Si6Ge5Sn (Cm)

The starting structure is that of Si (Fd-3m), with 5/12 of the Si replaced by Ge and 1/12 of the Si replaced by Sn in one ordered arrangement.

Method
The geometry is from PBE (GPAW, 550 eV cutoff) under symmetry constraints. Single-point runs followed with the hybrid HSE06 (VASP) and GLLB-SC (GPAW). Values from the machine-learned potential PET-OMAD-S follow a separate relaxation.

Computing times, on virtual CPUs of a shared server
Method | k-points | One run
PBE (GPAW) | 6×4×3 | 7.7 min on 2 CPUs
GLLB-SC (GPAW) | 6×4×3 | 4.3 min on 2 CPUs
HSE06 (VASP) | 4×2×2 | not given
PET-OMAD-S | n/a | under 1 s on 1 CPU
One run is the wall time to compute the 12-atom cell from scratch, at fixed geometry with those k-points, plus any analysis of its bands, orbitals and charges, which differs between methods.

Structure
Monoclinic, Cm (No. 8), with a = 20.853 Å, b = 4.024 Å, c = 6.963 Å, β = 109.4°
Si 2a (0.3734, 0, 0.381), 2a (0.2531, 0, 0.259), 2a (0.0357, 0, 0.683), 2a (0.9154, 0, 0.572), 2a (0.0827, 0, 0.421), 2a (0.7520, 0, 0.749)
Ge 2a (0.2079, 0, 0.544), 2a (0.7171, 0, 0.050), 2a (0.8756, 0, 0.867), 2a (0.5403, 0, 0.225), 2a (0.4139, 0, 0.088)
Sn 2a (0.5827, 0, 0.911)

Properties
Property | Method and value
Band gap (eV) | PBE gives 0.25, HSE06 gives 0.91, GLLB-SC gives 0.53
Formation energy (eV/atom) | PBE gives 0.052, PET-OMAD-S gives 0.040
Volume per atom (Å³) | PBE gives 22.96, PET-OMAD-S gives 22.10
Bulk modulus (GPa) | PET-OMAD-S gives 72
Harmonic-mean electron mass (m_e) | GLLB-SC gives 0.082
Harmonic-mean hole mass (m_e) | GLLB-SC gives 0.13

The PBE gap is so narrow that the bands may be crossed or inverted.

Stability
At 0 K, PET-OMAD-S finds no imaginary vibration in a supercell of 48 atoms. In PBE it is unstable against its elements.